Relaxed structures: Mg2SnSiN4

One point defect at a time was put into Mg2SnSiN4: N vacancy (next to 1 Si); Si vacancy; Sn vacancy. The perfect cell has 32 atoms. Its lattice was held, and the atoms relaxed.

Mg2SnSiN4 (P2221), relaxed in PBEsol:
{"group": "P222_1", "cell": {"a": 4.732, "b": 8.815, "c": 4.687}, "sites": [["Mg", "2c", 0, 0.1429, 0.25], ["Mg", "2d", 0.5, 0.3932, 0.25], ["N", "2a", 0.2537, 0, 0], ["N", "2b", 0.1922, 0.5, 0], ["N", "4e", 0.2287, 0.28, 0.5346], ["Si", "2c", 0, 0.3898, 0.75], ["Sn", "2d", 0.5, 0.139, 0.75]]}

Mg2SnSiN4 (P2221), relaxed in r2SCAN:
{"group": "P222_1", "cell": {"a": 4.722, "b": 8.842, "c": 4.672}, "sites": [["Mg", "2c", 0, 0.1426, 0.25], ["Mg", "2d", 0.5, 0.393, 0.25], ["N", "2a", 0.2542, 0, 0], ["N", "2b", 0.192, 0.5, 0], ["N", "4e", 0.2284, 0.2799, 0.5351], ["Si", "2c", 0, 0.3898, 0.75], ["Sn", "2d", 0.5, 0.139, 0.75]]}

A neutral N vacancy (next to 1 Si) in Mg2SnSiN4 (P2221), 32-atom cell, spin-polarized, relaxed in HSE06:
31
Lattice="-4.7169 0 -4.6703 4.7169 0 -4.6703 0 -8.8099 0" pbc="T T T"
Si -0.003 -3.436 -8.205
Mg 0.071 -7.673 -8.017
N 1.068 -2.465 -7.206
N -0.901 -4.462 -7.063
N -1.247 -0.041 -6.978
N 1.137 -6.382 -6.784
Si 0.016 -5.405 -5.857
Mg -2.334 -3.456 -5.85
Mg 2.355 -3.44 -5.872
Mg -0.016 -1.274 -5.854
Sn -2.369 -7.582 -5.843
Sn 2.489 -7.498 -5.579
N -1.082 -6.347 -4.853
N -3.518 -8.786 -4.657
N -3.805 -4.423 -4.692
N 0.901 -4.384 -4.708
N 1.136 -0.063 -4.694
N 3.632 -2.469 -4.519
N -1.103 -2.436 -4.517
Mg -0.021 -7.592 -3.514
Mg -2.357 -5.391 -3.495
Mg 2.294 -5.339 -3.511
Si -0.003 -3.391 -3.547
Sn -2.346 -1.18 -3.466
Sn 2.331 -1.221 -3.536
N 1.084 -2.476 -2.51
N -0.915 -4.356 -2.399
N -1.229 -8.762 -2.268
N 1.067 -6.354 -2.191
Si 0.029 -5.292 -1.27
Mg -0.001 -1.238 -1.167

A neutral N vacancy (next to 1 Si) in Mg2SnSiN4 (P2221), 32-atom cell, spin-polarized, relaxed in PBEsol:
31
Lattice="-4.7325 0 -4.6874 4.7325 0 -4.6874 0 -8.8152 0" pbc="T T T"
Si -0.011 -3.443 -8.234
Mg 0.085 -7.667 -8.037
N 1.069 -2.477 -7.231
N -0.912 -4.462 -7.082
N -1.23 -0.043 -7.006
N 1.144 -6.37 -6.808
Sn -2.372 -7.595 -5.866
Si 0.013 -5.403 -5.874
Mg -2.351 -3.459 -5.865
Mg 2.355 -3.442 -5.894
Mg -0.009 -1.279 -5.872
Sn 2.524 -7.476 -5.611
N -1.087 -6.344 -4.866
N -3.549 -8.789 -4.676
N -3.835 -4.448 -4.707
N 0.901 -4.383 -4.719
N 1.158 -0.045 -4.726
N 3.641 -2.481 -4.544
N -1.109 -2.443 -4.532
Si -0.007 -3.396 -3.552
Mg -0.015 -7.599 -3.541
Mg -2.369 -5.396 -3.51
Mg 2.297 -5.332 -3.514
Sn -2.358 -1.172 -3.476
Sn 2.342 -1.218 -3.549
N 1.084 -2.482 -2.51
N -0.927 -4.37 -2.398
N -1.214 -8.76 -2.281
N 1.069 -6.367 -2.213
Si 0.029 -5.317 -1.282
Mg -0.005 -1.238 -1.171

A neutral N vacancy (next to 1 Si) in Mg2SnSiN4 (P2221), 32-atom cell, spin-polarized, relaxed in r2SCAN:
31
Lattice="-4.722 0 -4.6717 4.722 0 -4.6717 0 -8.8422 0" pbc="T T T"
Si -0.004 -3.449 -8.207
Mg 0.077 -7.701 -8.018
N 1.065 -2.478 -7.203
N -0.904 -4.478 -7.065
N -1.239 -0.041 -6.98
N 1.136 -6.402 -6.789
Si 0.016 -5.424 -5.859
Mg -2.338 -3.467 -5.853
Mg 2.357 -3.452 -5.874
Mg -0.016 -1.279 -5.855
Sn -2.37 -7.611 -5.843
Sn 2.499 -7.519 -5.575
N -1.08 -6.367 -4.851
N -3.532 -8.821 -4.66
N -3.808 -4.438 -4.693
N 0.902 -4.401 -4.709
N 1.131 -0.059 -4.697
N 3.639 -2.481 -4.525
N -1.101 -2.449 -4.523
Mg -0.022 -7.62 -3.516
Mg -2.36 -5.412 -3.496
Mg 2.295 -5.36 -3.512
Si -0.003 -3.405 -3.548
Sn -2.349 -1.185 -3.466
Sn 2.332 -1.224 -3.538
N 1.081 -2.488 -2.507
N -0.917 -4.373 -2.399
N -1.222 -8.793 -2.268
N 1.065 -6.376 -2.196
Si 0.029 -5.312 -1.269
Mg -0.002 -1.243 -1.168

A neutral Si vacancy in Mg2SnSiN4 (P2221), 32-atom cell, spin-polarized, relaxed in HSE06:
31
Lattice="-4.7169 0 -4.6703 4.7169 0 -4.6703 0 -8.8099 0" pbc="T T T"
Si -0.001 -3.356 -8.271
Mg -0.06 -7.64 -8.22
N -1.128 -4.157 -7.249
N 1.077 -2.481 -7.197
N 1.243 -6.568 -7.141
N -1.221 -0.017 -6.983
Sn 2.379 -7.628 -5.874
Sn -2.379 -7.628 -5.802
Mg -2.359 -3.432 -5.834
Mg 2.359 -3.432 -5.842
Mg 0 -1.293 -5.838
N 3.632 -6.383 -4.86
N -3.817 -4.375 -4.705
N -3.529 -0.051 -4.663
N 1.221 -0.017 -4.693
N 3.641 -2.372 -4.566
N -1.243 -6.568 -4.534
N -1.077 -2.481 -4.478
N 1.128 -4.157 -4.427
Mg 0.06 -7.64 -3.456
Mg 2.358 -5.46 -3.503
Mg -2.358 -5.228 -3.503
Sn -2.358 -1.236 -3.503
Sn 2.358 -1.222 -3.503
Si 0.001 -3.356 -3.405
N 1.076 -2.372 -2.439
N -0.9 -4.375 -2.301
N -1.188 -0.051 -2.342
N 1.085 -6.383 -2.146
Si 0 -5.387 -1.168
Mg 0 -1.215 -1.168

A neutral Si vacancy in Mg2SnSiN4 (P2221), 32-atom cell, spin-polarized, relaxed in PBEsol:
31
Lattice="-4.7325 0 -4.6874 4.7325 0 -4.6874 0 -8.8152 0" pbc="T T T"
Si -0.001 -3.37 -8.298
Mg -0.058 -7.632 -8.246
N -1.137 -4.158 -7.282
N 1.235 -6.551 -7.175
N 1.076 -2.491 -7.217
N -1.213 -0.017 -7.004
Sn 2.366 -7.616 -5.911
Mg -2.359 -3.452 -5.857
Mg 2.359 -3.452 -5.861
Mg 0 -1.295 -5.859
Sn -2.366 -7.616 -5.808
N 3.645 -6.388 -4.876
N -3.829 -4.378 -4.726
N -3.548 -0.054 -4.681
N 1.213 -0.017 -4.714
N 3.654 -2.377 -4.588
N -1.235 -6.551 -4.544
N -1.076 -2.491 -4.502
N 1.137 -4.158 -4.437
Mg 0.058 -7.632 -3.472
Mg 2.366 -5.472 -3.516
Mg -2.366 -5.237 -3.516
Sn -2.366 -1.239 -3.516
Sn 2.366 -1.213 -3.516
Si 0.001 -3.37 -3.421
N 1.078 -2.377 -2.443
N -0.904 -4.378 -2.305
N -1.185 -0.054 -2.35
N 1.087 -6.388 -2.155
Si 0 -5.396 -1.172
Mg 0 -1.214 -1.172

A neutral Si vacancy in Mg2SnSiN4 (P2221), 32-atom cell, spin-polarized, relaxed in r2SCAN:
31
Lattice="-4.722 0 -4.6717 4.722 0 -4.6717 0 -8.8422 0" pbc="T T T"
Si -0.002 -3.374 -8.272
Mg -0.063 -7.663 -8.22
N -1.132 -4.172 -7.254
N 1.074 -2.494 -7.197
N 1.24 -6.586 -7.149
N -1.213 -0.02 -6.983
Sn 2.374 -7.65 -5.877
Sn -2.374 -7.65 -5.802
Mg -2.358 -3.449 -5.835
Mg 2.358 -3.449 -5.844
Mg 0 -1.3 -5.84
N 3.639 -6.404 -4.858
N -3.82 -4.392 -4.707
N -3.54 -0.048 -4.663
N 1.213 -0.02 -4.696
N 3.649 -2.384 -4.573
N -1.24 -6.586 -4.531
N -1.074 -2.494 -4.483
N 1.132 -4.172 -4.425
Mg 0.063 -7.663 -3.459
Mg 2.361 -5.481 -3.504
Mg -2.361 -5.25 -3.504
Sn -2.361 -1.241 -3.504
Sn 2.361 -1.226 -3.504
Si 0.002 -3.374 -3.407
N 1.073 -2.384 -2.434
N -0.902 -4.392 -2.301
N -1.182 -0.048 -2.344
N 1.083 -6.404 -2.15
Si 0 -5.407 -1.168
Mg 0 -1.217 -1.168

A neutral Sn vacancy in Mg2SnSiN4 (P2221), 32-atom cell, spin-polarized, relaxed in HSE06:
31
Lattice="-4.7169 0 -4.6703 4.7169 0 -4.6703 0 -8.8099 0" pbc="T T T"
Mg 0 -7.604 -8.173
Si 0 -3.439 -8.173
N 1.079 -2.472 -7.176
N -0.926 -4.401 -7.017
N -1.231 -0.002 -7.021
N 0.965 -6.236 -6.908
Mg -0.038 -1.28 -5.895
Sn -2.358 -7.586 -5.838
Si -0.042 -5.345 -5.808
Mg -2.358 -3.463 -5.838
Mg 2.358 -3.477 -5.838
N -1.102 -6.334 -4.827
N 3.752 -6.236 -4.768
N -3.791 -4.401 -4.659
N 0.89 -4.388 -4.668
N -3.486 -0.002 -4.655
N 1.037 -0.12 -4.604
N -1.088 -2.459 -4.507
N 3.638 -2.472 -4.5
Mg 0 -7.493 -3.503
Mg -2.334 -5.379 -3.457
Mg 2.334 -5.379 -3.549
Si 0 -3.413 -3.503
Sn -2.358 -1.221 -3.479
Sn 2.358 -1.221 -3.527
N 1.088 -2.459 -2.498
N -1.037 -0.12 -2.402
N -0.89 -4.388 -2.338
N 1.102 -6.334 -2.179
Si 0.042 -5.345 -1.198
Mg 0.038 -1.28 -1.11

A neutral Sn vacancy in Mg2SnSiN4 (P2221), 32-atom cell, spin-polarized, relaxed in PBEsol:
31
Lattice="-4.7325 0 -4.6874 4.7325 0 -4.6874 0 -8.8152 0" pbc="T T T"
Mg 0 -7.602 -8.203
Si 0 -3.431 -8.203
N 1.085 -2.475 -7.198
N -0.927 -4.403 -7.042
N -1.227 -0.003 -7.047
N 0.957 -6.238 -6.938
Sn -2.366 -7.592 -5.859
Mg -2.366 -3.468 -5.859
Mg 2.366 -3.476 -5.859
Mg -0.034 -1.274 -5.918
Si -0.034 -5.358 -5.827
N -1.109 -6.33 -4.836
N 3.776 -6.238 -4.78
N -3.805 -4.403 -4.676
N 0.899 -4.392 -4.684
N -3.506 -0.003 -4.671
N 1.022 -0.119 -4.618
N -1.091 -2.469 -4.533
N 3.648 -2.475 -4.521
Mg 2.351 -5.396 -3.574
Mg 0 -7.503 -3.516
Mg -2.351 -5.396 -3.457
Si 0 -3.421 -3.516
Sn -2.355 -1.208 -3.482
Sn 2.355 -1.208 -3.549
N 1.091 -2.469 -2.499
N -1.022 -0.119 -2.413
N -0.899 -4.392 -2.347
N 1.109 -6.33 -2.195
Si 0.034 -5.358 -1.204
Mg 0.034 -1.274 -1.113

A neutral Sn vacancy in Mg2SnSiN4 (P2221), 32-atom cell, spin-polarized, relaxed in r2SCAN:
31
Lattice="-4.722 0 -4.6717 4.722 0 -4.6717 0 -8.8422 0" pbc="T T T"
Mg 0 -7.629 -8.176
Si 0 -3.451 -8.176
N 1.077 -2.485 -7.173
N -0.928 -4.419 -7.019
N -1.223 -0.002 -7.023
N 0.964 -6.261 -6.91
Mg -0.036 -1.28 -5.897
Sn -2.361 -7.615 -5.84
Si -0.039 -5.369 -5.81
Mg -2.361 -3.473 -5.84
Mg 2.361 -3.488 -5.84
N -1.101 -6.354 -4.824
N 3.758 -6.261 -4.77
N -3.794 -4.419 -4.66
N 0.892 -4.404 -4.67
N -3.499 -0.002 -4.656
N 1.033 -0.116 -4.608
N -1.087 -2.468 -4.512
N 3.645 -2.485 -4.506
Mg 2.337 -5.408 -3.556
Mg 0 -7.524 -3.504
Mg -2.337 -5.408 -3.452
Si 0 -3.426 -3.504
Sn -2.36 -1.219 -3.474
Sn 2.36 -1.219 -3.534
N 1.087 -2.468 -2.496
N -1.033 -0.116 -2.4
N -0.892 -4.404 -2.338
N 1.101 -6.354 -2.184
Si 0.039 -5.369 -1.198
Mg 0.036 -1.28 -1.11
